TaWC (P-3m1)

The starting structure is that of Ta2C (P-3m1), with 1/2 of the Ta replaced by W in one ordered arrangement.

Structure relaxed by r2SCAN in our DFT code. Relaxed separately: PBEsol (our DFT code), the machine-learned potential PET-OMat-S and the hybrid HSE06 (our DFT code).

Computing times, on virtual CPUs of a shared AMD EPYC server
Method | k-points | One run
r2SCAN (our DFT code) | 12×12×2 | 52 s on 1 CPU
r2SCAN (VASP) | 12×12×2 | not given
PBEsol (our DFT code) | 12×12×2 | 31 s on 1 CPU
r2SCAN-L (VASP) | 12×12×2 | not given
r2SCAN+SOC (our DFT code) | 12×12×2 | 77 s on 2 CPUs
HSE06 (our DFT code) | 11×11×2 | 45 s on 6 CPUs
MN12-SX (VASP) | 12×12×2 | not given
PET-OMat-S | n/a | under 1 s on 1 CPU
One run is the wall time to compute the 12-atom cell from scratch, at fixed geometry with those k-points, plus any analysis of its bands, orbitals and charges, which differs between methods. MN12-SX (VASP) takes its exact exchange from every second k-point along each axis.

The formation energy's elemental references include diamond-cubic C. HSE06 tends to make a metal's bands too wide and its moments too large, so a GGA is often nearer to measurement. The density of states is a broadened average over interpolated bands, and can be 20% or more from the value at the Fermi level itself. The k-mesh alone can make changes of about 3% in the density of states, so its trend here is hardly resolved.

Formation energy (eV/atom): r2SCAN gives −0.363, PBEsol gives −0.360, PET-OMat-S gives −0.330, HSE06 gives −0.384
Bulk modulus (GPa): PBEsol gives 300, PET-OMat-S gives 266, HSE06 gives 309
Density of states within 0.4 eV of E_F (states/eV per atom): r2SCAN gives 0.33, PBEsol gives 0.34, HSE06 gives 0.28
Shear modulus (GPa): PBEsol gives 168, PET-OMat-S gives 128, HSE06 gives 180

At 0 K, PBEsol finds no imaginary vibration at the zone centre.

The crystal is trigonal (P-3m1). Its primitive cell in POSCAR format:
TaWC
1.0
1.5416 -2.6701 0
1.5416 2.6701 0
0 0 19.134
C Ta W
4 4 4
Direct
0 0 0
0 0 0.2416
0 0 0.5
0 0 0.7584
0.6667 0.3333 0.3061
0.3333 0.6667 0.4344
0.6667 0.3333 0.5656
0.3333 0.6667 0.6939
0.6667 0.3333 0.0608
0.3333 0.6667 0.1798
0.6667 0.3333 0.8202
0.3333 0.6667 0.9392